Relaxed structures: ScAgZrSe4

In ScAgZrSe4, one Se atom in 32 (next to 1 Ag, 2 Sc and 1 Zr) was replaced by N or Te. All runs used one cell of 56 atoms, in which the atoms and the lattice relaxed.

ScAgZrSe4 (Imma), relaxed in r2SCAN+rVV10 (our DFT code):
{"group": "Imma", "cell": {"a": 7.891, "b": 7.916, "c": 11.178}, "sites": [["Ag", "4e", 0, 0.25, 0.6204], ["Sc", "4a", 0, 0, 0], ["Se", "8h", 0, 0.0162, 0.2434], ["Se", "8i", 0.2317, 0.25, 0.0105], ["Zr", "4c", 0.25, 0.25, 0.25]]}

ScAgZrSe4 (Imma), relaxed in HSE12 (VASP):
{"group": "Imma", "cell": {"a": 7.896, "b": 7.944, "c": 11.263}, "sites": [["Ag", "4e", 0, 0.25, 0.6204], ["Sc", "4a", 0, 0, 0], ["Se", "8h", 0, 0.0182, 0.2424], ["Se", "8i", 0.231, 0.25, 0.0129], ["Zr", "4c", 0.25, 0.25, 0.25]]}

N substituting for Se (next to 1 Ag, 2 Sc and 1 Zr) in ScAgZrSe4 (Imma), 1 in 32, relaxed in r2SCAN (our DFT code):
56
Lattice="7.8864 -7.88 -0.0173 7.8864 7.88 -0.0173 7.8619 0 11.1585" pbc="T T T"
Sc 8.123 -3.672 -0.016
Sc 8.123 -0.268 -0.016
Se 5.967 5.91 0.016
Se 6.049 -1.97 0.094
Se 9.685 5.91 0.081
N 9.341 -1.97 0.389
Ag 4.026 1.92 1.281
Ag 11.912 2.02 1.264
Zr 9.837 -1.97 2.348
Se 7.902 -3.827 2.68
Zr 13.759 -1.97 2.68
Se 7.902 -0.113 2.68
Se 15.762 -0.127 2.662
Se 7.876 4.067 2.679
Se 11.821 -3.831 2.774
Zr 5.942 -1.97 2.777
Se 11.821 -0.109 2.774
Zr 9.86 5.91 2.758
Se 3.952 -0.127 2.889
Se 11.838 4.067 2.872
Ag 7.86 1.974 4.239
Ag 15.747 1.966 4.222
Se 9.991 -1.97 5.298
Se 13.63 -1.97 5.374
Se 9.998 5.91 5.441
Se 13.696 5.91 5.45
Sc 11.772 -3.919 5.519
Sc 11.772 -0.021 5.519
Sc 11.846 3.959 5.616
Sc 11.846 7.861 5.616
Se 9.993 -5.944 5.693
Se 13.641 -5.903 5.708
Se 9.993 2.004 5.693
Se 13.641 1.963 5.708
Ag 15.732 -1.97 6.832
Ag 7.995 -1.97 6.889
Se 11.804 -4.073 8.262
Se 11.804 0.133 8.262
Zr 13.778 -5.92 8.4
Se 15.77 -4.032 8.417
Se 19.714 0.047 8.365
Se 7.892 0.142 8.431
Se 15.77 0.092 8.417
Zr 17.751 1.914 8.362
Zr 9.865 2.026 8.38
Zr 13.778 1.98 8.4
Se 15.779 3.798 8.414
Se 11.828 3.893 8.383
Ag 11.786 -1.97 9.795
Ag 19.122 -1.97 10.337
Se 17.602 -5.882 11.029
Se 14.022 -5.79 11.033
Se 14.022 1.85 11.033
Se 17.602 1.942 11.029
Sc 15.717 -7.852 11.122
Sc 15.717 3.912 11.122

N substituting for Se (next to 1 Ag, 2 Sc and 1 Zr) in ScAgZrSe4 (Imma), 1 in 32, relaxed in PBEsol (our DFT code):
56
Lattice="7.7747 -7.7986 -0.0038 7.7747 7.7986 -0.0038 7.7694 0 11.0258" pbc="T T T"
Se 5.854 5.849 0.012
Se 5.962 -1.95 0.083
Se 9.552 5.849 0.075
N 9.231 -1.95 0.367
Ag 3.964 1.903 1.28
Ag 11.738 1.996 1.276
Zr 9.735 -1.95 2.327
Se 7.814 -3.797 2.655
Zr 5.877 -1.95 2.742
Zr 13.58 -1.95 2.676
Se 7.814 -0.102 2.655
Se 15.548 -0.113 2.665
Se 7.773 4.012 2.669
Zr 9.735 5.849 2.73
Se 11.671 -3.813 2.768
Se 11.671 -0.087 2.768
Se 3.909 -0.112 2.856
Se 11.684 4.011 2.852
Ag 7.759 1.944 4.181
Ag 15.534 1.955 4.177
Se 9.846 -1.95 5.222
Se 13.455 -1.95 5.347
Se 9.847 5.849 5.396
Se 13.526 5.849 5.409
Sc 11.617 -3.884 5.479
Sc 11.617 -0.015 5.479
Se 9.849 -5.886 5.624
Se 9.849 1.987 5.624
Sc 11.686 3.926 5.568
Sc 11.686 7.771 5.568
Se 13.47 -5.849 5.651
Se 13.47 1.95 5.651
Ag 7.898 -1.95 6.809
Ag 15.517 -1.95 6.794
Se 11.648 -4.025 8.186
Se 11.648 0.126 8.186
Zr 13.579 -5.887 8.32
Se 15.535 -3.997 8.316
Se 19.43 0.015 8.311
Se 7.793 0.116 8.327
Se 15.535 0.097 8.316
Zr 17.501 1.895 8.284
Zr 9.726 2.004 8.288
Zr 13.579 1.987 8.32
Se 15.567 3.784 8.323
Se 11.655 3.885 8.315
Ag 11.644 -1.95 9.676
Ag 18.865 -1.95 10.214
Se 17.372 -5.84 10.93
Se 13.844 -5.71 10.933
Se 13.844 1.811 10.933
Se 17.372 1.941 10.93
Sc 15.796 -3.635 11.005
Sc 15.796 -0.264 11.005
Sc 23.273 0.019 11.002
Sc 15.498 3.88 11.006

N substituting for Se (next to 1 Ag, 2 Sc and 1 Zr) in ScAgZrSe4 (Imma), 1 in 32, relaxed in r2SCAN+rVV10 (our DFT code):
56
Lattice="7.8541 -7.8352 -0.0214 7.8541 7.8352 -0.0214 7.8238 0 11.0988" pbc="T T T"
Se 5.933 5.876 -0.002
Se 6.018 -1.959 0.085
Se 9.65 5.876 0.07
N 9.304 -1.959 0.375
Ag 11.867 2.015 1.248
Ag 4.013 1.903 1.27
Zr 9.802 -1.959 2.335
Se 15.695 -0.119 2.645
Se 7.87 -3.813 2.664
Zr 13.698 -1.959 2.654
Se 7.87 -0.105 2.664
Se 7.841 4.036 2.666
Zr 9.813 5.876 2.739
Se 11.771 -3.821 2.751
Zr 5.917 -1.959 2.758
Se 11.771 -0.097 2.751
Se 3.934 -0.118 2.876
Se 11.788 4.036 2.855
Ag 7.823 1.958 4.215
Ag 15.677 1.959 4.193
Se 9.939 -1.959 5.261
Se 13.572 -1.959 5.341
Se 9.95 5.876 5.416
Se 13.646 5.876 5.424
Sc 11.72 -3.899 5.486
Sc 11.72 -0.018 5.486
Sc 11.797 3.941 5.585
Sc 11.797 7.812 5.585
Se 9.944 -5.915 5.655
Se 13.586 -5.869 5.668
Se 9.944 1.998 5.655
Se 13.586 1.951 5.668
Ag 15.662 -1.959 6.784
Ag 7.965 -1.959 6.853
Se 11.751 -4.044 8.215
Se 11.751 0.127 8.215
Se 19.632 0.03 8.324
Zr 17.677 1.897 8.312
Zr 9.823 2.02 8.334
Se 11.778 3.887 8.345
Zr 13.718 -5.891 8.352
Se 15.697 -4.003 8.362
Se 7.859 0.134 8.382
Se 15.697 0.085 8.362
Zr 13.718 1.973 8.352
Se 15.713 3.783 8.36
Ag 11.731 -1.959 9.739
Ag 19.024 -1.959 10.269
Se 17.527 -5.852 10.973
Se 13.961 -5.751 10.979
Se 13.961 1.834 10.979
Se 17.527 1.934 10.973
Sc 15.645 -7.811 11.059
Sc 15.913 -3.656 11.073
Sc 15.913 -0.262 11.073
Sc 15.645 3.893 11.059

N substituting for Se (next to 1 Ag, 2 Sc and 1 Zr) in ScAgZrSe4 (Imma), 1 in 32, relaxed in HSE06 (VASP):
56
Lattice="7.8685 -7.8911 -0.0133 7.8685 7.8911 -0.0133 7.8497 0 11.1832" pbc="T T T"
Sc 8.102 -3.675 -0.007
Sc 8.102 -0.27 -0.007
Se 5.962 5.918 0.034
Se 6.033 -1.973 0.112
Se 9.66 5.918 0.099
N 9.318 -1.973 0.407
Ag 4.018 1.927 1.291
Ag 11.886 2.018 1.277
Zr 9.808 -1.973 2.354
Se 7.881 -3.825 2.686
Zr 13.728 -1.973 2.693
Se 7.881 -0.121 2.686
Se 15.728 -0.138 2.67
Se 7.859 4.083 2.683
Se 11.795 -3.827 2.789
Zr 5.928 -1.973 2.782
Se 11.795 -0.119 2.789
Zr 9.84 5.918 2.768
Se 3.942 -0.134 2.901
Se 11.811 4.08 2.888
Ag 7.846 1.979 4.246
Ag 15.715 1.967 4.232
Se 9.974 -1.973 5.293
Se 13.599 -1.973 5.377
Se 9.981 5.918 5.443
Sc 11.747 -3.924 5.534
Sc 11.747 -0.021 5.534
Se 13.663 5.918 5.454
Sc 11.823 3.964 5.631
Sc 11.823 7.872 5.631
Se 9.975 -5.953 5.724
Se 13.61 -5.908 5.739
Se 9.975 2.008 5.724
Se 13.61 1.963 5.739
Ag 7.985 -1.973 6.909
Ag 15.699 -1.973 6.859
Se 11.779 -4.088 8.277
Se 11.779 0.143 8.277
Zr 13.753 -5.926 8.425
Se 15.738 -4.046 8.447
Se 15.738 0.1 8.447
Se 19.675 0.061 8.384
Zr 17.717 1.915 8.388
Zr 9.848 2.03 8.401
Zr 13.753 1.98 8.425
Se 15.745 3.795 8.442
Se 11.807 3.885 8.397
Se 7.877 0.151 8.455
Ag 11.763 -1.973 9.81
Ag 19.096 -1.973 10.358
Se 17.564 -5.889 11.045
Se 14.003 -5.793 11.047
Se 14.003 1.848 11.047
Se 17.564 1.943 11.045
Sc 15.688 -7.863 11.151
Sc 15.688 3.917 11.151

Te substituting for Se (next to 1 Ag, 2 Sc and 1 Zr) in ScAgZrSe4 (Imma), 1 in 32, relaxed in r2SCAN (our DFT code):
56
Lattice="7.9356 -7.9842 0.0118 7.9356 7.9842 0.0118 7.9524 0 11.2666" pbc="T T T"
Sc 7.868 -4.055 0.016
Te 9.896 -1.996 0.035
Sc 7.868 0.063 0.016
Sc 7.945 4.002 0.019
Sc 7.945 7.974 0.019
Se 6.101 -1.996 0.14
Se 9.78 5.988 0.145
Se 6.131 5.988 0.173
Ag 3.938 2.02 1.379
Ag 11.873 1.972 1.39
Se 7.93 -3.846 2.753
Zr 5.943 -1.996 2.821
Se 7.93 -0.146 2.753
Se 15.877 -0.141 2.77
Se 7.941 4.133 2.758
Zr 9.919 5.988 2.833
Se 11.909 -3.849 2.943
Zr 9.91 -1.996 2.922
Zr 13.893 -1.996 2.867
Se 3.966 -0.137 2.883
Se 11.909 -0.143 2.943
Se 11.901 4.129 2.895
Ag 7.951 1.993 4.277
Ag 15.887 1.999 4.288
Se 13.758 -1.996 5.547
Se 10.076 5.988 5.514
Se 13.726 5.988 5.517
Sc 11.902 -7.973 5.624
Se 10.095 -1.996 5.583
Sc 11.902 3.981 5.624
Sc 11.928 -3.994 5.663
Sc 11.928 0.002 5.663
Se 10.077 -5.973 5.768
Se 13.75 -5.992 5.765
Se 10.077 1.981 5.768
Se 13.75 2 5.765
Ag 7.909 -1.996 6.992
Ag 15.896 -1.996 7.034
Se 11.9 3.829 8.341
Se 11.919 -4.136 8.397
Se 11.919 0.144 8.397
Se 19.836 0.163 8.353
Zr 13.898 -5.995 8.451
Se 15.869 -4.149 8.539
Se 7.942 0.129 8.532
Se 15.869 0.157 8.539
Zr 9.922 1.98 8.452
Zr 13.898 2.003 8.451
Zr 17.858 2.013 8.463
Se 15.877 3.863 8.544
Ag 20.085 -1.996 9.765
Ag 11.928 -1.996 9.916
Se 14.017 -6.04 11.142
Se 14.017 2.048 11.142
Se 17.708 -6 11.152
Se 17.708 2.008 11.152

Te substituting for Se (next to 1 Ag, 2 Sc and 1 Zr) in ScAgZrSe4 (Imma), 1 in 32, relaxed in PBEsol (our DFT code):
56
Lattice="7.817 -7.9048 0.0137 7.817 7.9048 0.0137 7.8364 0 11.1269" pbc="T T T"
Sc 7.743 -4.022 0.021
Te 9.749 -1.976 0.028
Sc 0.013 -0.009 0.005
Sc 7.743 0.07 0.021
Sc 7.83 3.962 0.018
Se 6.002 -1.976 0.131
Se 9.65 5.929 0.129
Se 6.028 5.929 0.163
Ag 3.884 1.999 1.374
Ag 11.701 1.954 1.388
Se 7.805 -3.822 2.729
Se 7.805 -0.131 2.729
Se 15.635 -0.125 2.744
Se 7.818 4.077 2.73
Zr 5.859 -1.976 2.789
Zr 13.693 -1.976 2.834
Se 3.9 -0.12 2.838
Zr 9.777 5.929 2.802
Se 11.724 -3.825 2.898
Zr 9.767 -1.976 2.897
Se 11.724 -0.127 2.898
Se 11.717 4.073 2.852
Ag 7.838 1.974 4.209
Ag 15.655 1.979 4.223
Se 9.939 -1.976 5.533
Se 13.565 -1.976 5.497
Se 9.918 5.929 5.458
Se 13.531 5.929 5.468
Sc 11.724 -7.892 5.554
Sc 11.752 -3.955 5.594
Sc 11.752 0.003 5.594
Sc 11.724 3.94 5.554
Se 9.916 -5.913 5.686
Se 13.56 -5.934 5.678
Se 9.916 1.961 5.686
Se 13.56 1.982 5.678
Ag 7.794 -1.976 6.922
Ag 15.663 -1.976 6.96
Se 11.72 3.805 8.245
Zr 13.702 -5.933 8.348
Se 11.738 -4.081 8.302
Se 11.738 0.129 8.302
Se 19.537 0.147 8.258
Zr 9.786 1.963 8.346
Zr 13.702 1.98 8.348
Se 15.632 -4.087 8.432
Se 7.823 0.115 8.419
Se 15.632 0.135 8.432
Zr 17.603 1.99 8.36
Se 15.64 3.838 8.433
Ag 19.784 -1.976 9.64
Ag 11.76 -1.976 9.781
Se 13.797 -5.989 11.013
Se 17.459 -5.935 11.033
Se 13.797 2.037 11.013
Se 17.459 1.983 11.033

Te substituting for Se (next to 1 Ag, 2 Sc and 1 Zr) in ScAgZrSe4 (Imma), 1 in 32, relaxed in r2SCAN+rVV10 (our DFT code):
56
Lattice="7.9011 -7.9423 0.0123 7.9011 7.9423 0.0123 7.9185 0 11.2117" pbc="T T T"
Sc 7.835 -4.033 0.017
Te 9.863 -1.986 0.028
Sc 7.835 0.062 0.017
Sc 7.91 3.981 0.021
Sc 7.91 7.933 0.021
Se 6.072 -1.986 0.133
Se 9.743 5.957 0.138
Se 6.1 5.957 0.171
Ag 3.921 2.011 1.372
Ag 11.823 1.961 1.384
Se 7.897 -3.834 2.742
Se 7.897 -0.137 2.742
Se 7.908 4.103 2.748
Zr 5.92 -1.986 2.807
Se 15.809 -0.132 2.76
Zr 9.879 5.957 2.819
Se 11.859 -3.837 2.928
Zr 9.87 -1.986 2.907
Zr 13.836 -1.986 2.858
Se 3.949 -0.129 2.865
Se 11.859 -0.135 2.928
Se 11.85 4.1 2.877
Ag 7.916 1.982 4.256
Ag 15.817 1.989 4.268
Se 13.703 -1.986 5.53
Se 10.028 5.957 5.493
Se 13.668 5.957 5.497
Sc 11.849 -7.93 5.595
Sc 11.876 -3.973 5.638
Se 10.047 -1.986 5.562
Sc 11.876 0.001 5.638
Sc 11.849 3.959 5.595
Se 13.694 -5.961 5.731
Se 10.028 -5.94 5.733
Se 10.028 1.968 5.733
Se 13.694 1.99 5.731
Ag 7.874 -1.986 6.956
Ag 15.829 -1.986 7.003
Se 19.745 0.156 8.314
Se 11.844 3.815 8.301
Zr 13.835 -5.964 8.412
Se 11.866 -4.107 8.36
Se 11.866 0.136 8.36
Zr 9.875 1.967 8.41
Zr 13.835 1.993 8.412
Zr 17.777 2.004 8.423
Se 15.799 -4.12 8.496
Se 7.905 0.119 8.49
Se 15.799 0.149 8.496
Se 15.806 3.852 8.502
Ag 20.011 -1.986 9.711
Ag 11.878 -1.986 9.868
Se 13.952 -6.009 11.095
Se 17.637 -5.969 11.105
Se 13.952 2.038 11.095
Se 17.637 1.998 11.105

Te substituting for Se (next to 1 Ag, 2 Sc and 1 Zr) in ScAgZrSe4 (Imma), 1 in 32, relaxed in HSE06 (VASP):
56
Lattice="7.923 -7.9899 0.0122 7.923 7.9899 0.0122 7.9402 0 11.2924" pbc="T T T"
Sc 7.855 -4.058 0.016
Sc 7.855 0.063 0.016
Sc 7.933 4.005 0.019
Sc 7.933 7.98 0.019
Te 9.871 -1.997 0.055
Se 6.094 -1.997 0.154
Se 6.124 5.992 0.181
Se 9.761 5.992 0.163
Ag 3.932 2.018 1.384
Ag 11.855 1.977 1.396
Se 7.917 -3.841 2.753
Zr 5.934 -1.997 2.827
Se 7.917 -0.154 2.753
Se 15.85 -0.15 2.77
Se 7.927 4.145 2.757
Zr 9.902 5.992 2.84
Zr 9.894 -1.997 2.932
Zr 13.868 -1.997 2.869
Se 3.959 -0.148 2.897
Se 11.882 4.143 2.909
Se 11.888 -3.842 2.953
Se 11.888 -0.153 2.953
Ag 7.94 1.995 4.286
Ag 15.863 2 4.298
Se 13.733 -1.997 5.54
Se 10.062 5.992 5.514
Se 13.703 5.992 5.514
Sc 11.884 -7.98 5.639
Se 10.081 -1.997 5.584
Sc 11.884 3.985 5.639
Sc 11.909 -3.998 5.676
Sc 11.909 0.003 5.676
Se 10.066 -5.978 5.796
Se 13.725 -5.996 5.793
Se 10.066 1.983 5.796
Se 13.725 2.001 5.793
Ag 7.896 -1.997 7.014
Ag 15.867 -1.997 7.05
Se 11.902 -4.148 8.409
Se 11.902 0.153 8.409
Se 19.81 0.169 8.369
Se 11.887 3.826 8.357
Zr 13.878 -5.999 8.468
Zr 9.908 1.984 8.473
Zr 13.878 2.004 8.468
Zr 17.831 2.011 8.485
Se 15.848 -4.16 8.565
Se 7.934 0.141 8.557
Se 15.848 0.165 8.565
Se 15.857 3.854 8.569
Ag 20.04 -1.997 9.797
Ag 11.908 -1.997 9.938
Se 13.996 -6.046 11.152
Se 17.678 -6.002 11.163
Se 17.678 2.007 11.163
Se 13.996 2.051 11.152

Te substituting for Se (next to 1 Ag, 2 Sc and 1 Zr) in ScAgZrSe4 (Imma), 1 in 32, relaxed in HSE12 (VASP):
56
Lattice="7.9065 -7.9694 0.0129 7.9065 7.9694 0.0129 7.9247 0 11.2998" pbc="T T T"
Sc 7.84 -4.047 0.015
Sc 7.84 0.062 0.015
Sc 7.915 3.994 0.02
Sc 7.915 7.96 0.02
Te 9.854 -1.992 0.061
Se 6.079 -1.992 0.159
Se 6.11 5.977 0.188
Se 9.742 5.977 0.17
Ag 3.923 2.014 1.383
Ag 11.83 1.971 1.396
Se 7.901 -3.833 2.751
Zr 5.925 -1.992 2.828
Se 7.901 -0.151 2.751
Se 15.817 -0.147 2.769
Se 7.911 4.132 2.756
Zr 9.883 5.977 2.842
Zr 9.876 -1.992 2.934
Zr 13.841 -1.992 2.873
Se 3.951 -0.146 2.903
Se 11.858 4.131 2.916
Se 11.863 -3.834 2.961
Se 11.863 -0.151 2.961
Ag 7.923 1.989 4.292
Ag 15.83 1.996 4.305
Se 13.706 -1.992 5.54
Se 10.04 5.977 5.513
Se 13.676 5.977 5.512
Sc 11.86 -7.96 5.642
Se 10.057 -1.992 5.583
Sc 11.86 3.975 5.642
Sc 11.884 -3.987 5.682
Sc 11.884 0.002 5.682
Se 10.043 -5.963 5.806
Se 13.698 -5.98 5.804
Se 10.043 1.978 5.806
Se 13.698 1.996 5.804
Ag 7.878 -1.992 7.018
Ag 15.835 -1.992 7.055
Se 11.878 -4.136 8.412
Se 11.878 0.151 8.412
Se 19.769 0.166 8.371
Se 11.862 3.818 8.359
Zr 13.85 -5.984 8.474
Zr 9.889 1.979 8.479
Zr 13.85 1.999 8.474
Zr 17.796 2.005 8.492
Se 15.815 -4.148 8.575
Se 7.918 0.139 8.567
Se 15.815 0.163 8.575
Se 15.824 3.846 8.58
Ag 20.004 -1.992 9.805
Ag 11.883 -1.992 9.948
Se 13.966 -6.029 11.155
Se 17.644 -5.988 11.166
Se 13.966 2.045 11.155
Se 17.644 2.003 11.166
